Relaxed structures: Sr3InAlSi2

Films of Sr3InAlSi2 with (010) faces were cut to different thicknesses. Each has the bulk's composition, and bare surfaces. Indices refer to the conventional cell of the ordered crystal (Imm2). The in-plane lattice was held at the bulk's, and all atoms relaxed.

The (010) surface of Sr3InAlSi2 (Imm2), 4.8 Å film, relaxed in r2SCAN:
14
Lattice="19.5308 0 0 0 4.2698 0 0 0 15.3854" pbc="T T F"
Sr 13.409 0 5.638
Sr 9.028 2.135 6.149
Sr 17.78 2.135 6.128
In 4.933 0 7.307
Al 2.201 0 7.533
Si 10.741 0 7.484
Si 16.104 0 7.484
Si 0.976 2.135 7.901
Si 6.339 2.135 7.901
Al 11.966 2.135 7.852
In 14.698 2.135 8.078
Sr 18.793 0 9.237
Sr 8.015 0 9.258
Sr 3.644 2.135 9.748

The (010) surface of Sr3InAlSi2 (Imm2), 4.8 Å film, relaxed in PBEsol:
14
Lattice="19.4224 0 0 0 4.2351 0 0 0 15.3854" pbc="T T F"
Sr 13.321 0 5.716
Sr 8.973 2.118 6.173
Sr 17.695 2.118 6.155
In 4.922 0 7.312
Al 2.182 0 7.523
Si 10.666 0 7.485
Si 16.025 0 7.469
Si 0.955 2.118 7.9
Si 6.314 2.118 7.916
Al 11.893 2.118 7.862
In 14.633 2.118 8.073
Sr 7.984 0 9.23
Sr 18.684 0 9.213
Sr 3.61 2.118 9.669

The (010) surface of Sr3InAlSi2 (Imm2), 7.2 Å film, relaxed in r2SCAN:
21
Lattice="19.5308 0 0 0 4.2698 0 0 0 17.7707" pbc="T T F"
In 4.932 0 6.114
Al 2.192 0 6.161
Sr 9.507 2.135 6.483
Sr 17.316 2.135 6.541
Sr 13.324 0 6.689
Si 1.054 2.135 6.682
Si 6.275 2.135 6.751
Sr 0.162 0 8.885
Sr 7.172 0 8.885
Si 10.541 0 8.885
Si 16.397 0 8.885
Sr 3.627 2.135 8.885
Al 11.895 2.135 8.885
In 14.769 2.135 8.885
Si 6.275 2.135 11.019
Sr 13.324 0 11.082
Si 1.054 2.135 11.088
Sr 17.316 2.135 11.23
Sr 9.507 2.135 11.287
Al 2.192 0 11.609
In 4.932 0 11.657

The (010) surface of Sr3InAlSi2 (Imm2), 7.2 Å film, relaxed in PBEsol:
21
Lattice="19.4224 0 0 0 4.2351 0 0 0 17.7707" pbc="T T F"
Al 2.185 0 6.199
In 4.906 0 6.152
Sr 9.451 2.118 6.539
Sr 17.224 2.118 6.587
Sr 13.24 0 6.735
Si 1.041 2.118 6.733
Si 6.242 2.118 6.807
Sr 0.156 0 8.885
Sr 7.143 0 8.885
Si 10.462 0 8.885
Si 16.329 0 8.885
Sr 3.604 2.118 8.885
Al 11.832 2.118 8.885
In 14.691 2.118 8.885
Sr 13.24 0 11.035
Si 1.041 2.118 11.038
Si 6.242 2.118 10.964
Sr 9.451 2.118 11.232
Sr 17.224 2.118 11.183
Al 2.185 0 11.572
In 4.906 0 11.619

The (010) surface of Sr3InAlSi2 (Imm2), 11.9 Å film, relaxed in r2SCAN:
35
Lattice="19.5308 0 0 0 4.2698 0 0 0 22.5414" pbc="T T F"
In 4.95 0 6.131
Al 2.165 0 6.205
Sr 9.54 2.135 6.405
Sr 17.268 2.135 6.438
Sr 13.355 0 6.528
Si 0.988 2.135 6.677
Si 6.329 2.135 6.704
Si 10.632 0 8.722
Si 16.276 0 8.691
Sr 3.627 2.135 8.749
Sr 0.071 0 8.849
Sr 7.212 0 8.841
Al 11.987 2.135 8.778
In 14.688 2.135 8.838
Al 2.283 0 11.271
In 4.898 0 11.271
Sr 13.306 0 11.271
Si 0.942 2.135 11.271
Si 6.457 2.135 11.271
Sr 9.748 2.135 11.271
Sr 17.046 2.135 11.271
Sr 0.071 0 13.693
Sr 7.212 0 13.701
In 14.688 2.135 13.704
Si 10.632 0 13.819
Sr 3.627 2.135 13.792
Al 11.987 2.135 13.763
Si 16.276 0 13.851
Si 6.329 2.135 15.837
Si 0.988 2.135 15.864
Sr 13.355 0 16.013
Sr 9.54 2.135 16.137
Sr 17.268 2.135 16.103
Al 2.165 0 16.336
In 4.95 0 16.41

The (010) surface of Sr3InAlSi2 (Imm2), 11.9 Å film, relaxed in PBEsol:
35
Lattice="19.4224 0 0 0 4.2351 0 0 0 22.5414" pbc="T T F"
In 4.926 0 6.234
Al 2.155 0 6.303
Sr 9.49 2.118 6.515
Sr 17.175 2.118 6.543
Sr 13.275 0 6.633
Si 0.966 2.118 6.772
Si 6.306 2.118 6.802
Si 16.202 0 8.741
Si 10.555 0 8.772
Sr 3.6 2.118 8.799
Al 11.917 2.118 8.832
Sr 0.059 0 8.905
Sr 7.19 0 8.898
In 14.612 2.118 8.888
Al 2.267 0 11.271
In 4.874 0 11.271
Sr 13.221 0 11.271
Si 0.921 2.118 11.271
Si 6.435 2.118 11.271
Sr 9.681 2.118 11.271
Sr 16.974 2.118 11.271
Sr 0.059 0 13.637
Sr 7.19 0 13.644
Sr 3.6 2.118 13.742
Al 11.917 2.118 13.709
In 14.612 2.118 13.653
Si 10.555 0 13.77
Si 16.202 0 13.801
Si 6.306 2.118 15.739
Si 0.966 2.118 15.769
Sr 13.275 0 15.908
Sr 9.49 2.118 16.027
Sr 17.175 2.118 15.999
Al 2.155 0 16.238
In 4.926 0 16.307
